Relaxed structures: LaTiSi2

Films of LaTiSi2 were cut with (100) or (110) faces. Each has the bulk's composition, and bare surfaces. Indices refer to the conventional cell of the ordered crystal (Pmn21). The in-plane lattice was held at the bulk's, and all atoms relaxed.

The (100) surface of LaTiSi2 (Pmn21), 9.3 Å film, relaxed in PBEsol (VASP):
20
Lattice="7.7103 0 0 0 5.3425 0 0 0 20.4508" pbc="T T F"
La 0.592 2.054 6.25
Si 5.093 3.127 6.423
Si 2.078 4.75 6.483
Ti 4.357 0.515 6.841
La 7.158 4.663 8.247
Si 2.405 0.835 8.359
Si 5.791 1.949 8.378
Ti 3.391 3.382 8.387
Ti 4.308 0.649 10.225
La 0.53 2.081 10.225
Si 5.247 3.48 10.225
Si 1.92 4.666 10.225
Si 2.405 0.835 12.092
Si 5.791 1.949 12.072
Ti 3.391 3.382 12.063
La 7.158 4.663 12.204
Ti 4.357 0.515 13.61
Si 5.093 3.127 14.028
Si 2.078 4.75 13.967
La 0.592 2.054 14.201

The (110) surface of LaTiSi2 (Pmn21), 10.1 Å film, relaxed in PBEsol (VASP):
24
Lattice="5.3425 0 0 0 8.5632 0 0 0 22.5422" pbc="T T F"
Si 0.867 5.999 6.674
La 1.805 0.345 6.99
Ti 3.583 6.246 7.203
Si 2.044 4.25 7.784
Si 4.471 8.411 8.042
La 4.721 2.972 8.272
Ti 0.585 6.242 9.232
Si 3.377 5.401 9.522
Si 0.769 0.159 9.763
Ti 3.27 7.894 10.276
La 1.987 2.746 10.529
Si 4.576 1.518 11.101
Si 1.905 5.775 11.441
La 4.658 4.547 12.013
Ti 0.599 7.962 12.266
Si 3.441 7.134 12.779
Si 0.706 1.892 13.02
Ti 3.256 1.051 13.31
La 2.05 4.321 14.27
Si 1.799 7.445 14.5
Si 4.715 3.043 14.759
Ti 0.912 1.047 15.339
La 4.477 6.949 15.552
Si 3.538 1.294 15.868
